Crystal record: InNb2AsS4 (P-3m1)

The starting structure is that of TaSnS2 (P6_3/mmc), with Ta replaced by Nb and Sn replaced by equal parts of In and As in one ordered arrangement.

Method
We optimised the atoms and lattice with plane-wave PBE in GPAW, keeping the symmetry. For comparison we relaxed it with the machine-learned potential PET-OMat-S.

Computing times, on virtual CPUs of a shared server
Method | k-points | One run
PBE (GPAW) | 13×13×2 | 3 min on 2 CPUs
LAK (VASP) | 13×13×2 | not given
PET-OMat-S | n/a | under 1 s on 1 CPU
One run is the wall time to compute the 8-atom cell from scratch, at fixed geometry with those k-points, plus any analysis of its bands, orbitals and charges, which differs between methods.

A machine-learned potential finds that this structure, once disturbed, distorts and gains at least 47 meV per atom. The density of states is a broadened average over interpolated bands, and can be 20% or more from the value at the Fermi level itself. The formation energy's elemental references include the S8 molecule.

Properties
Formation energy (eV/atom): PBE gives −0.805, PET-OMat-S gives −0.758
Volume per atom (Å³): PBE gives 20.34, PET-OMat-S gives 20.46
Bulk modulus (GPa): PET-OMat-S gives 70
Density of states at E_F (states/eV per atom): PBE gives 0.38

It has no band gap in PBE. With 17×17×3 k-points in place of 13×13×2, PBE gives a density of states at E_F of 0.34 states/eV per atom.

Stability
At 0 K, PET-OMat-S finds a vibration that is very soft or unstable.

Structure
The crystal is trigonal (P-3m1). Its primitive cell in JSON:
{"lattice_angstrom": [[3.3087, 0.0, 0.0], [-1.6543, 2.8654, 0.0], [0.0, 0.0, 17.1615]], "species": ["S", "S", "S", "S", "As", "Nb", "Nb", "In"], "fractional": [[0.0, 0.0, 0.3506], [0.0, 0.0, 0.8321], [0.0, 0.0, 0.1679], [0.0, 0.0, 0.6494], [0.0, 0.0, 0.5], [0.6667, 0.3333, 0.7405], [0.3333, 0.6667, 0.2595], [0.0, 0.0, 0.0]]}